Relaxed structures: Fe7Co

In Fe7Co, every Co atom was replaced by Ni or Pd. Each began in the structure of Fe7Co, and the atoms and the lattice relaxed within its symmetry.

Fe7Co (R-3m), spin-polarized, relaxed in HISS:
{"group": "R-3m", "cell": {"a": 4.225, "c": 19.765}, "sites": [["Co", "3b", 0, 0, 0.5], ["Fe", "3a", 0, 0, 0], ["Fe", "6c", 0, 0, 0.1265], ["Fe", "6c", 0, 0, 0.2556], ["Fe", "6c", 0, 0, 0.3808]]}

Fe7Pd (R-3m), spin-polarized, relaxed in PBEsol:
{"group": "R-3m", "cell": {"a": 4.046, "c": 19.88}, "sites": [["Fe", "3a", 0, 0, 0], ["Fe", "6c", 0, 0, 0.1207], ["Fe", "6c", 0, 0, 0.2505], ["Fe", "6c", 0, 0, 0.3719], ["Pd", "3b", 0, 0, 0.5]]}

Fe7Pd (R-3m), spin-polarized, relaxed in HSE06:
{"group": "R-3m", "cell": {"a": 4.191, "c": 20.252}, "sites": [["Fe", "3a", 0, 0, 0], ["Fe", "6c", 0, 0, 0.1217], ["Fe", "6c", 0, 0, 0.2526], ["Fe", "6c", 0, 0, 0.3718], ["Pd", "3b", 0, 0, 0.5]]}

Fe7Pd (R-3m), spin-polarized, relaxed in HISS:
{"group": "R-3m", "cell": {"a": 4.211, "c": 20.425}, "sites": [["Fe", "3a", 0, 0, 0], ["Fe", "6c", 0, 0, 0.1216], ["Fe", "6c", 0, 0, 0.2539], ["Fe", "6c", 0, 0, 0.3716], ["Pd", "3b", 0, 0, 0.5]]}
